Crystal record: KCuAgBiCl6 (R3)

KCuAgBiCl6 was derived from KCu2BiCl6 (R-3) by replacing 50% of the Cu by Ag in an ordered pattern.

We optimised the atoms and lattice with plane-wave r2SCAN in our DFT code, keeping the symmetry. We then ran the hybrid HSE06 (our DFT code) on the result.

Computing times, on virtual CPUs of a shared AMD EPYC server
Method | k-points | One run
r2SCAN (our DFT code) | 5×5×5 | 94 s on 1 CPU
MS2 (GPAW) | 5×5×5 | not given
TM (VASP) | 5×5×5 | not given
M08-HX (VASP) | 3×3×3 | not given
HSE06 (our DFT code) | 3×3×3 | 47 s on 2 CPUs
One run is the wall time to compute the 10-atom cell from scratch, at fixed geometry with those k-points, plus any analysis of its bands, orbitals and charges, which differs between methods.

An atom moved by 1.1 Å as the cell relaxed, so its bonds may not be those that it was built with. Spin-orbit coupling is left out of the properties listed below, though the crystal holds Bi.

Method | Band gap (eV) | Formation energy (eV/atom) | Volume per atom (Å³) | Mean static permittivity
r2SCAN | 2.46 | −1.162 | 29.28 | 7.9
HSE06 | 3.68 | n/a | n/a | n/a

In r2SCAN the gap is direct; the valence edge is mainly Cu d and Cl p. M08-HX typically makes a semiconductor's gap 2.1 eV too wide. The hybrid M08-HX in the program VASP disagrees on the band gap, giving 6.72 eV. TM in the program VASP disagrees on the volume per atom, giving 26.85 Å³. PBEsol+D3(BJ) in the program VASP has no result, as it relaxes the crystal to another structure.

At 0 K, r2SCAN finds no imaginary vibration at the zone centre.

The crystal is trigonal (R3). Its primitive cell in JSON:
{"lattice_angstrom": [[3.4897, 2.0148, 6.9396], [-3.4897, 2.0148, 6.9396], [0.0, -4.0295, 6.9396]], "species": ["Cl", "Cl", "Cl", "Cl", "Cl", "Cl", "K", "Ag", "Cu", "Bi"], "fractional": [[0.452, 0.7034, 0.0985], [0.5578, 0.2214, 0.9192], [0.7034, 0.0985, 0.452], [0.2214, 0.9192, 0.5578], [0.0985, 0.452, 0.7034], [0.9192, 0.5578, 0.2214], [0.0044, 0.0044, 0.0044], [0.8215, 0.8215, 0.8215], [0.2305, 0.2305, 0.2305], [0.4914, 0.4914, 0.4914]]}